Crystal record: Hf3NbC2N2 (P-6m2)

Hf3NbC2N2 was modelled from Hf3ZrC2N2 (P-6m2; itself made from HfN by substitution) by replacing Zr by Nb.

Structure relaxed by r2SCAN in our DFT code. Relaxed separately: the hybrid HSE06 (our DFT code).

Computing times, on virtual CPUs of a shared AMD EPYC server
Method | k-points | One run
r2SCAN (our DFT code) | 13×13×4 | 68 s on 1 CPU
r2SCAN+rVV10 (VASP) | 13×13×4 | not given
HSE06 (our DFT code) | 11×11×3 | 37 s on 6 CPUs
PBEsol+DMFT (w2dynamics) | 18×18×6 | not given
One run is the wall time to compute the 8-atom cell from scratch, at fixed geometry with those k-points, plus any analysis of its bands, orbitals and charges, which differs between methods. DMFT's k-points and times are for primitive cells, which can have fewer atoms, and one run covers its bands and all the iterations of its loop.

The formation energy's elemental references include diamond-cubic C. The resistivity is only the part that phonons cause in a perfect, ordered crystal, by the Boltzmann equation with harmonic phonons and no thermal expansion. In tests, half of 74 compounds measured 1.1 to 2 times r2SCAN's value, or 1.2 to 2.1 times PBEsol's, in part from their defects. A quarter measured more, carbides often several times as much, and a few about a third less than was computed. Spin-orbit coupling is left out, and can matter with Hf: in tests with Ta, W, Re, Ir and Pt, leaving it out put the resistivity 4 to 36% low. The mean over directions is the inverse of the mean conductivity, and is near a polycrystal's value. HSE06 tends to make a metal's bands too wide and its moments too large, so a GGA is often nearer to measurement.

The crystal is hexagonal (P-6m2). Its primitive cell in extended XYZ format, in Å:
8
Lattice="3.152 0 0 -1.576 2.7297 0 0 0 10.98" pbc="T T T"
C 1.576 0.91 9.562
C 1.576 0.91 1.418
N 1.576 0.91 4.195
N 1.576 0.91 6.785
Nb 0 0 5.49
Hf 0 1.82 2.696
Hf 0 0 0
Hf 0 1.82 8.284

Property | Method and value
Formation energy (eV/atom) | r2SCAN gives −1.233, HSE06 gives −1.147
Volume per atom (Å³) | r2SCAN gives 11.81, HSE06 gives 11.74
Resistivity from phonons at 300 K (mean over directions), in μΩ cm | r2SCAN gives 32.7
Bulk modulus (GPa) | HSE06 gives 268

It has no band gap in r2SCAN, and the states at the Fermi level are mainly Hf d and Nb d. It has none in HSE06 either. Dynamical mean-field theory (PBEsol+DMFT in w2dynamics; U = 3.1 eV and J = 0.48 eV on Nb d; a static U of 6 eV on N p) describes the paramagnet at 600 K. Such results depend on U and J, and some true Mott insulators stay metals. The paramagnet is a Fermi liquid. It has a mass enhancement of 1.0 and no large unscreened d moment.

At 0 K, r2SCAN finds no imaginary vibration in a supercell of 400 atoms.